Relaxed structures: ZnSn2O3

In ZnSn2O3, every Sn atom was replaced by Cu, Ge or Pb. Each began in the structure of ZnSn2O3, and the atoms and the lattice relaxed within its symmetry.

ZnPb2O3 (P4/nmm), held on the lattice of ZnSn2O3, relaxed in rev-vdW-DF2 (VASP):
{"group": "P4/nmm", "origin": 2, "cell": {"a": 3.908, "c": 13.629}, "sites": [["O", "2b", 0.25, 0.75, 0.5], ["O", "4f", 0.25, 0.75, 0.1766], ["Pb", "2c", 0.25, 0.25, 0.266], ["Pb", "2c", 0.25, 0.25, 0.9131], ["Zn", "2c", 0.25, 0.25, 0.4743]]}
